Relaxed structures: Mg3Pd4In2

One point defect at a time was put into Mg3Pd4In2: In vacancy; Mg-on-In antisite; Pd-on-In antisite. The perfect cell has 36 atoms. Its lattice was held, and the atoms relaxed.

Mg3Pd4In2 (P-3m1), relaxed in r2SCAN+rVV10:
{"group": "P-3m1", "cell": {"a": 4.508, "c": 8.58}, "sites": [["In", "2d", "1/3", "2/3", 0.784], ["Mg", "1a", 0, 0, 0], ["Mg", "2d", "1/3", "2/3", 0.423], ["Pd", "2c", 0, 0, 0.3321], ["Pd", "2d", "1/3", "2/3", 0.106]]}

A neutral In vacancy in Mg3Pd4In2 (P-3m1), 36-atom cell, relaxed in r2SCAN:
{"group": "P3m1", "cell": {"a": 9.054, "c": 8.616}, "sites": [["In", "1a", 0, 0, 0.2214], ["In", "3d", 0.0057, 0.5029, 0.2125], ["In", "3d", 0.3417, 0.1709, 0.786], ["Mg", "1a", 0, 0, 0.5733], ["Mg", "1b", "1/3", "2/3", 0.3757], ["Mg", "1c", "2/3", "1/3", 0.9862], ["Mg", "3d", 0.0378, 0.5189, 0.5845], ["Mg", "3d", 0.1655, 0.331, 0.0037], ["Mg", "3d", 0.3518, 0.1759, 0.4298], ["Pd", "1a", 0, 0, 0.8978], ["Pd", "1b", "1/3", "2/3", 0.0633], ["Pd", "1c", "2/3", "1/3", 0.3017], ["Pd", "1c", "2/3", "1/3", 0.6398], ["Pd", "3d", 0.005, 0.5025, 0.8922], ["Pd", "3d", 0.1596, 0.3193, 0.6837], ["Pd", "3d", 0.1644, 0.3287, 0.35], ["Pd", "3d", 0.3333, 0.1666, 0.1099]]}

A neutral In vacancy in Mg3Pd4In2 (P-3m1), 36-atom cell, relaxed in PBEsol:
{"group": "P3m1", "cell": {"a": 9.009, "c": 8.569}, "sites": [["In", "1a", 0, 0, 0.2208], ["In", "3d", 0.0066, 0.5033, 0.2118], ["In", "3d", 0.3425, 0.1713, 0.7866], ["Mg", "1a", 0, 0, 0.5715], ["Mg", "1b", "1/3", "2/3", 0.3709], ["Mg", "1c", "2/3", "1/3", 0.9846], ["Mg", "3d", 0.0422, 0.5211, 0.584], ["Mg", "3d", 0.1651, 0.3303, 0.005], ["Mg", "3d", 0.3537, 0.1769, 0.4314], ["Pd", "1a", 0, 0, 0.897], ["Pd", "1b", "1/3", "2/3", 0.0577], ["Pd", "1c", "2/3", "1/3", 0.2997], ["Pd", "1c", "2/3", "1/3", 0.6384], ["Pd", "3d", 0.0063, 0.5031, 0.8914], ["Pd", "3d", 0.1592, 0.3183, 0.6857], ["Pd", "3d", 0.1638, 0.3275, 0.3516], ["Pd", "3d", 0.334, 0.167, 0.1108]]}

A neutral In vacancy in Mg3Pd4In2 (P-3m1), 36-atom cell, relaxed in r2SCAN+rVV10:
{"group": "P3m1", "cell": {"a": 9.017, "c": 8.58}, "sites": [["In", "1a", 0, 0, 0.2213], ["In", "3d", 0.0061, 0.503, 0.2128], ["In", "3d", 0.3416, 0.1708, 0.7858], ["Mg", "1a", 0, 0, 0.5732], ["Mg", "1b", "1/3", "2/3", 0.3789], ["Mg", "1c", "2/3", "1/3", 0.9859], ["Mg", "3d", 0.0358, 0.5179, 0.5837], ["Mg", "3d", 0.1655, 0.3309, 0.0039], ["Mg", "3d", 0.3512, 0.1756, 0.4301], ["Pd", "1a", 0, 0, 0.8974], ["Pd", "1b", "1/3", "2/3", 0.0642], ["Pd", "1c", "2/3", "1/3", 0.3021], ["Pd", "1c", "2/3", "1/3", 0.6403], ["Pd", "3d", 0.006, 0.503, 0.892], ["Pd", "3d", 0.1604, 0.3209, 0.6838], ["Pd", "3d", 0.1642, 0.3285, 0.3491], ["Pd", "3d", 0.3335, 0.1668, 0.1096]]}

A neutral Mg-on-In antisite in Mg3Pd4In2 (P-3m1), 36-atom cell, relaxed in r2SCAN:
{"group": "P3m1", "cell": {"a": 9.054, "c": 8.616}, "sites": [["In", "1a", 0, 0, 0.2168], ["In", "3d", 0.0022, 0.5011, 0.2151], ["In", "3d", 0.3348, 0.1674, 0.7837], ["Mg", "1a", 0, 0, 0.576], ["Mg", "1b", "1/3", "2/3", 0.42], ["Mg", "1b", "1/3", "2/3", 0.7887], ["Mg", "1c", "2/3", "1/3", 0.9944], ["Mg", "3d", 0.0045, 0.5023, 0.5786], ["Mg", "3d", 0.1666, 0.3332, 0.001], ["Mg", "3d", 0.3374, 0.1687, 0.422], ["Pd", "1a", 0, 0, 0.8938], ["Pd", "1b", "1/3", "2/3", 0.1024], ["Pd", "1c", "2/3", "1/3", 0.3218], ["Pd", "1c", "2/3", "1/3", 0.6579], ["Pd", "3d", 0.0028, 0.5014, 0.893], ["Pd", "3d", 0.1661, 0.3323, 0.3373], ["Pd", "3d", 0.1675, 0.3349, 0.6732], ["Pd", "3d", 0.3344, 0.1672, 0.1054]]}

A neutral Mg-on-In antisite in Mg3Pd4In2 (P-3m1), 36-atom cell, relaxed in PBEsol:
{"group": "P3m1", "cell": {"a": 9.009, "c": 8.569}, "sites": [["In", "1a", 0, 0, 0.2164], ["In", "3d", 0.0023, 0.5012, 0.2149], ["In", "3d", 0.335, 0.1675, 0.7841], ["Mg", "1a", 0, 0, 0.5751], ["Mg", "1b", "1/3", "2/3", 0.4199], ["Mg", "1b", "1/3", "2/3", 0.7885], ["Mg", "1c", "2/3", "1/3", 0.994], ["Mg", "3d", 0.0049, 0.5025, 0.578], ["Mg", "3d", 0.1665, 0.333, 0.0013], ["Mg", "3d", 0.3377, 0.1689, 0.423], ["Pd", "1a", 0, 0, 0.8933], ["Pd", "1b", "1/3", "2/3", 0.1024], ["Pd", "1c", "2/3", "1/3", 0.3212], ["Pd", "1c", "2/3", "1/3", 0.657], ["Pd", "3d", 0.0028, 0.5014, 0.8929], ["Pd", "3d", 0.1661, 0.3321, 0.3375], ["Pd", "3d", 0.167, 0.3341, 0.6731], ["Pd", "3d", 0.3345, 0.1672, 0.1059]]}

A neutral Mg-on-In antisite in Mg3Pd4In2 (P-3m1), 36-atom cell, relaxed in r2SCAN+rVV10:
{"group": "P3m1", "cell": {"a": 9.017, "c": 8.58}, "sites": [["In", "1a", 0, 0, 0.2168], ["In", "3d", 0.0022, 0.5011, 0.2152], ["In", "3d", 0.3347, 0.1674, 0.7836], ["Mg", "1a", 0, 0, 0.5755], ["Mg", "1b", "1/3", "2/3", 0.4208], ["Mg", "1b", "1/3", "2/3", 0.7883], ["Mg", "1c", "2/3", "1/3", 0.9945], ["Mg", "3d", 0.0043, 0.5022, 0.5779], ["Mg", "3d", 0.1666, 0.3332, 0.0011], ["Mg", "3d", 0.3373, 0.1686, 0.4228], ["Pd", "1a", 0, 0, 0.8938], ["Pd", "1b", "1/3", "2/3", 0.1023], ["Pd", "1c", "2/3", "1/3", 0.322], ["Pd", "1c", "2/3", "1/3", 0.6587], ["Pd", "3d", 0.0028, 0.5014, 0.8929], ["Pd", "3d", 0.1661, 0.3323, 0.3369], ["Pd", "3d", 0.1675, 0.335, 0.6732], ["Pd", "3d", 0.3343, 0.1672, 0.1055]]}

A neutral Pd-on-In antisite in Mg3Pd4In2 (P-3m1), 36-atom cell, relaxed in r2SCAN:
{"group": "P3m1", "cell": {"a": 9.054, "c": 8.616}, "sites": [["In", "1a", 0, 0, 0.2139], ["In", "3d", 0.0051, 0.5025, 0.219], ["In", "3d", 0.3391, 0.1695, 0.786], ["Mg", "1a", 0, 0, 0.5692], ["Mg", "1b", "1/3", "2/3", 0.4186], ["Mg", "1c", "2/3", "1/3", 0.9917], ["Mg", "3d", 0.0207, 0.5103, 0.5911], ["Mg", "3d", 0.1682, 0.3364, 0.9958], ["Mg", "3d", 0.3441, 0.1721, 0.4284], ["Pd", "1a", 0, 0, 0.8922], ["Pd", "1b", "1/3", "2/3", 0.0931], ["Pd", "1b", "1/3", "2/3", 0.7577], ["Pd", "1c", "2/3", "1/3", 0.3123], ["Pd", "1c", "2/3", "1/3", 0.6475], ["Pd", "3d", 0.0028, 0.5014, 0.9002], ["Pd", "3d", 0.1599, 0.3198, 0.6703], ["Pd", "3d", 0.165, 0.33, 0.3355], ["Pd", "3d", 0.3342, 0.1671, 0.1083]]}

A neutral Pd-on-In antisite in Mg3Pd4In2 (P-3m1), 36-atom cell, relaxed in PBEsol:
{"group": "P3m1", "cell": {"a": 9.009, "c": 8.569}, "sites": [["In", "1a", 0, 0, 0.2126], ["In", "3d", 0.0057, 0.5028, 0.2189], ["In", "3d", 0.3395, 0.1697, 0.7863], ["Mg", "1a", 0, 0, 0.5675], ["Mg", "1b", "1/3", "2/3", 0.419], ["Mg", "1c", "2/3", "1/3", 0.9904], ["Mg", "3d", 0.0209, 0.5105, 0.5907], ["Mg", "3d", 0.168, 0.336, 0.996], ["Mg", "3d", 0.3448, 0.1724, 0.4292], ["Pd", "1a", 0, 0, 0.8905], ["Pd", "1b", "1/3", "2/3", 0.0922], ["Pd", "1b", "1/3", "2/3", 0.7596], ["Pd", "1c", "2/3", "1/3", 0.3109], ["Pd", "1c", "2/3", "1/3", 0.6459], ["Pd", "3d", 0.0039, 0.502, 0.9002], ["Pd", "3d", 0.1602, 0.3204, 0.6709], ["Pd", "3d", 0.1647, 0.3294, 0.3359], ["Pd", "3d", 0.335, 0.1675, 0.1089]]}

A neutral Pd-on-In antisite in Mg3Pd4In2 (P-3m1), 36-atom cell, relaxed in r2SCAN+rVV10:
{"group": "P3m1", "cell": {"a": 9.017, "c": 8.58}, "sites": [["In", "1a", 0, 0, 0.2143], ["In", "3d", 0.005, 0.5025, 0.219], ["In", "3d", 0.3391, 0.1695, 0.7859], ["Mg", "1a", 0, 0, 0.569], ["Mg", "1b", "1/3", "2/3", 0.4192], ["Mg", "1c", "2/3", "1/3", 0.9916], ["Mg", "3d", 0.02, 0.51, 0.5898], ["Mg", "3d", 0.1681, 0.3362, 0.9961], ["Mg", "3d", 0.3437, 0.1719, 0.4289], ["Pd", "1a", 0, 0, 0.8924], ["Pd", "1b", "1/3", "2/3", 0.0928], ["Pd", "1b", "1/3", "2/3", 0.7579], ["Pd", "1c", "2/3", "1/3", 0.3127], ["Pd", "1c", "2/3", "1/3", 0.6481], ["Pd", "3d", 0.0033, 0.5016, 0.8998], ["Pd", "3d", 0.1602, 0.3203, 0.6707], ["Pd", "3d", 0.1651, 0.3301, 0.3354], ["Pd", "3d", 0.3342, 0.1671, 0.1083]]}
